Relaxed structures: Ti5Si

In Ti5Si, a fraction x of the Si atoms was replaced by Pb. Every composition used one cell of 12 atoms with 2 of these sites, and the atoms and the lattice relaxed.

Ti5Si (Cmmm), relaxed in GAM (VASP):
{"group": "Cmmm", "cell": {"a": 3.865, "b": 12.621, "c": 3.87}, "sites": [["Si", "2c", 0, 0.5, 0.5], ["Ti", "2a", 0, 0, 0], ["Ti", "4i", 0, 0.3461, 0], ["Ti", "4j", 0, 0.155, 0.5]]}

Ti10PbSi (C2/m), relaxed in PBEsol (our DFT code) (doubtful: it relaxed to a cell whose proportions differ from the given one's by over 8%):
{"group": "C2/m", "cell": {"a": 8.136, "b": 8.013, "c": 6.436, "beta": 107.94}, "sites": [["Pb", "2a", 0, 0, 0], ["Si", "2b", 0, 0.5, 0], ["Ti", "4e", 0.25, 0.25, 0], ["Ti", "4i", 0.1533, 0.5, 0.6726], ["Ti", "4i", 0.1915, 0, 0.673], ["Ti", "8j", 0.0843, 0.2545, 0.3389]]}

Ti10PbSi (C2/m), relaxed in r2SCAN+SOC (our DFT code):
{"group": "C2/m", "cell": {"a": 8.037, "b": 7.843, "c": 6.83, "beta": 107.14}, "sites": [["Pb", "2a", 0, 0, 0], ["Si", "2b", 0, 0.5, 0], ["Ti", "4e", 0.25, 0.25, 0], ["Ti", "4i", 0.1632, 0, 0.6552], ["Ti", "4i", 0.1646, 0.5, 0.6564], ["Ti", "8j", 0.0836, 0.2619, 0.3333]]}

Ti10PbSi (C2/m), relaxed in HISS (our DFT code):
{"group": "C2/m", "cell": {"a": 8.082, "b": 7.763, "c": 6.824, "beta": 107.26}, "sites": [["Pb", "2a", 0, 0, 0], ["Si", "2b", 0, 0.5, 0], ["Ti", "4e", 0.25, 0.25, 0], ["Ti", "4i", 0.1594, 0, 0.6473], ["Ti", "4i", 0.1649, 0.5, 0.6486], ["Ti", "8j", 0.0838, 0.2619, 0.3354]]}

Ti10PbSi (C2/m), relaxed in HSE06 (our DFT code):
{"group": "C2/m", "cell": {"a": 8.073, "b": 7.785, "c": 6.83, "beta": 107.15}, "sites": [["Pb", "2a", 0, 0, 0], ["Si", "2b", 0, 0.5, 0], ["Ti", "4e", 0.25, 0.25, 0], ["Ti", "4i", 0.1613, 0, 0.6519], ["Ti", "4i", 0.1654, 0.5, 0.6519], ["Ti", "8j", 0.0834, 0.262, 0.3334]]}

Ti10PbSi (C2/m), relaxed in LDA (CP2K):
{"group": "C2/m", "cell": {"a": 7.848, "b": 7.784, "c": 6.616, "beta": 107.22}, "sites": [["Pb", "2a", 0, 0, 0], ["Si", "2b", 0, 0.5, 0], ["Ti", "4e", 0.25, 0.25, 0], ["Ti", "4i", 0.1605, 0.5, 0.6629], ["Ti", "4i", 0.1707, 0, 0.6605], ["Ti", "8j", 0.0842, 0.2579, 0.3357]]}

Ti5Pb (P2/m), relaxed in r2SCAN (our DFT code):
{"group": "P2/m", "cell": {"a": 4.098, "b": 4.033, "c": 6.921, "beta": 107.21}, "sites": [["Pb", "1e", 0.5, 0.5, 0], ["Ti", "1a", 0, 0, 0], ["Ti", "2m", 0.3267, 0, 0.6534], ["Ti", "2n", 0.1753, 0.5, 0.3507]]}

Ti5Pb (started in P2/m), relaxed in PBEsol (our DFT code) (doubtful: it relaxed to a cell whose proportions differ from the given one's by over 8%):
{"group": "Cmmm", "cell": {"a": 4.048, "b": 13.053, "c": 4.012}, "sites": [["Pb", "2c", 0, 0.5, 0.5], ["Ti", "2a", 0, 0, 0], ["Ti", "4i", 0, 0.3267, 0], ["Ti", "4j", 0, 0.1746, 0.5]]}

Ti5Pb (started in P2/m), relaxed in GAM (VASP):
{"group": "Cmmm", "cell": {"a": 4.11, "b": 13.224, "c": 4.077}, "sites": [["Pb", "2c", 0, 0.5, 0.5], ["Ti", "2a", 0, 0, 0], ["Ti", "4i", 0, 0.3273, 0], ["Ti", "4j", 0, 0.1743, 0.5]]}

Ti5Pb (started in P2/m), relaxed in r2SCAN+SOC (our DFT code):
{"group": "Cmmm", "cell": {"a": 4.096, "b": 13.196, "c": 4.03}, "sites": [["Pb", "2c", 0, 0.5, 0.5], ["Ti", "2a", 0, 0, 0], ["Ti", "4i", 0, 0.3267, 0], ["Ti", "4j", 0, 0.1752, 0.5]]}

Ti5Pb (started in P2/m), relaxed in HISS (our DFT code):
{"group": "Cmmm", "cell": {"a": 4.107, "b": 13.206, "c": 4.001}, "sites": [["Pb", "2c", 0, 0.5, 0.5], ["Ti", "2a", 0, 0, 0], ["Ti", "4i", 0, 0.3263, 0], ["Ti", "4j", 0, 0.18, 0.5]]}
